Co4HfZrSi4 (P4/mmm)

The starting structure is that of Co2HfSi2 (I4/mmm), with 1/2 of the Hf replaced by Zr in one ordered arrangement.

PBE: plane-wave DFT (VASP), gave the structure
PET-OMat-S: machine-learned potential, relaxed for itself
r2SCAN: meta-GGA DFT (Quantum ESPRESSO), at the PBE geometry

Computing times, on virtual CPUs of a shared server
Method | k-points | One run
PBE (VASP) | 9×9×4 | not given
r2SCAN (Quantum ESPRESSO) | 9×9×4 | 12 min on 12 CPUs
PET-OMat-S | n/a | under 1 s on 1 CPU
One run is the wall time to compute the 10-atom cell from scratch, at fixed geometry with those k-points, plus any analysis of its bands, orbitals and charges, which differs between methods.

The density of states is a broadened average over interpolated bands, and can be 20% or more from the value at the Fermi level itself. The properties listed below are for a state with no moment on Co.

The crystal is tetragonal, P4/mmm (No. 123), with a = 3.735 Å, c = 9.638 Å. Its sites are Si 2g (0, 0, 0.378), 2h (1/2, 1/2, 0.121); Co 4i (0, 1/2, 0.248); Zr 1d (1/2, 1/2, 1/2); Hf 1a (0, 0, 0).

Formation energy (eV/atom): PBE gives −0.787, PET-OMat-S gives −0.778
Bulk modulus (GPa): PBE gives 188, PET-OMat-S gives 179
Density of states within 0.4 eV of E_F (states/eV per atom): PBE gives 0.58, r2SCAN gives 0.53
Shear modulus (GPa): PBE gives 108, PET-OMat-S gives 99

At 0 K, PET-OMat-S finds no imaginary vibration in a supercell of 40 atoms.